Relaxed structures: CdZn5O6

The amount of N in CdZn5O6 was varied, by putting it in place of one O atom (site 5 of 6) in cells of 24 and 12 atoms. In each cell the atoms and the lattice relaxed.

CdZn5O6 (Cm), relaxed in r2SCAN:
{"group": "Cm", "cell": {"a": 17.098, "b": 3.262, "c": 5.686, "beta": 109.39}, "sites": [["Cd", "2a", 0.3361, 0, 0.6728], ["O", "2a", 0.1243, 0, 0.126], ["O", "2a", 0.1255, 0.5, 0.6243], ["O", "2a", 0.2832, 0.5, 0.4264], ["O", "2a", 0.2869, 0, 0.9764], ["O", "2a", 0.4574, 0.5, 0.2894], ["O", "2a", 0.4706, 0, 0.8014], ["Zn", "2a", 0.0024, 0.5, 0.4965], ["Zn", "2a", 0.0033, 0, 0.0078], ["Zn", "2a", 0.1632, 0.5, 0.3276], ["Zn", "2a", 0.1644, 0, 0.8358], ["Zn", "2a", 0.3327, 0.5, 0.1657]]}

CdZn5O6 (Cm), relaxed in PBEsol:
{"group": "Cm", "cell": {"a": 17.071, "b": 3.258, "c": 5.678, "beta": 109.4}, "sites": [["Cd", "2a", 0.3361, 0, 0.6732], ["O", "2a", 0.1243, 0, 0.1259], ["O", "2a", 0.1255, 0.5, 0.6242], ["O", "2a", 0.2834, 0.5, 0.4269], ["O", "2a", 0.2869, 0, 0.9763], ["O", "2a", 0.4574, 0.5, 0.2895], ["O", "2a", 0.4704, 0, 0.8012], ["Zn", "2a", 0.0023, 0.5, 0.4963], ["Zn", "2a", 0.0031, 0, 0.0076], ["Zn", "2a", 0.1632, 0.5, 0.3278], ["Zn", "2a", 0.1644, 0, 0.8355], ["Zn", "2a", 0.333, 0.5, 0.1657]]}

N substituting for O (site 5 of 6) in CdZn5O6 (Cm), 8.33% N, spin-polarized, relaxed in r2SCAN:
24
Lattice="-0.0207 -6.5799 -0.0031 1.8309 -3.2865 -5.3618 6.6215 -1.6212 5.4243" pbc="T T T"
O 1.837 -6.566 -3.282
O 1.846 -3.282 -3.336
Zn 3.719 -9.859 -2.674
Zn 3.743 -6.577 -2.66
O 3.953 -6.592 -0.726
O 0.712 -4.89 -0.712
O 3.938 -3.294 -0.739
O 0.752 -1.648 -0.709
N 6.558 -8.219 -0.647
O 6.588 -4.92 -0.635
Zn 5.724 -9.845 0.009
Zn 5.751 -6.56 0.028
Cd 2.776 -4.94 -0.021
Cd 2.799 -1.648 0.026
Zn 8.401 -4.893 0.085
Zn 8.352 -8.167 0.152
O 5.62 -6.557 2.023
O 5.631 -3.287 2.021
O 2.815 -4.933 2.128
O 2.852 -1.643 2.181
Zn 4.734 -8.214 2.734
Zn 7.469 -6.529 2.725
Zn 7.48 -3.269 2.726
Zn 4.695 -4.917 2.764

N substituting for O (site 5 of 6) in CdZn5O6 (Cm), 8.33% N, spin-polarized, relaxed in PBEsol:
24
Lattice="-0.0045 -6.5143 -0.0045 1.8807 -3.2595 -5.3509 6.6513 -1.6202 5.3694" pbc="T T T"
O 1.909 -6.512 -3.327
O 1.898 -3.257 -3.344
Zn 3.783 -9.773 -2.679
Zn 3.795 -6.513 -2.67
O 3.97 -6.504 -0.738
O 0.763 -4.879 -0.742
O 3.965 -3.273 -0.742
O 0.785 -1.627 -0.736
N 6.64 -8.139 -0.649
O 6.636 -4.882 -0.644
Zn 5.763 -9.738 -0.007
Zn 8.435 -8.129 0.035
Zn 5.771 -6.539 0.001
Cd 2.785 -4.888 0.003
Zn 8.474 -4.88 0.025
Cd 2.813 -1.631 0.007
O 5.676 -6.499 1.998
O 5.679 -3.262 1.999
O 2.865 -4.884 2.141
O 2.883 -1.625 2.157
Zn 7.552 -6.505 2.649
Zn 4.776 -8.138 2.714
Zn 7.556 -3.248 2.653
Zn 4.756 -4.881 2.765

N substituting for O (site 5 of 6) in CdZn5O6 (Cm), 16.7% N, relaxed in r2SCAN:
12
Lattice="0 3.221 0 -1.9214 0 5.3759 6.6986 1.6105 5.3666" pbc="T T T"
O 0.033 3.221 2.02
Zn 1.92 3.221 2.691
O -1.116 1.611 4.622
O 2.09 3.221 4.625
N 4.791 1.611 4.715
Cd 0.899 1.611 5.381
Zn 6.608 1.611 5.362
Zn 3.894 3.221 5.356
O 3.805 3.221 7.36
O 0.984 1.611 7.523
Zn 5.699 3.221 8.001
Zn 2.885 1.611 8.137

N substituting for O (site 5 of 6) in CdZn5O6 (Cm), 16.7% N, relaxed in PBEsol:
12
Lattice="0 3.2249 0 -1.9053 0 5.3582 6.6792 1.6125 5.3621" pbc="T T T"
O 0.033 3.225 2.014
Zn 1.914 3.225 2.683
O -1.104 1.612 4.612
O 2.088 3.225 4.617
N 4.775 1.612 4.71
Zn 3.897 3.225 5.341
Cd 0.905 1.612 5.368
Zn 6.585 1.612 5.358
O 3.8 3.225 7.346
O 0.991 1.612 7.504
Zn 5.688 3.225 7.989
Zn 2.888 1.612 8.122
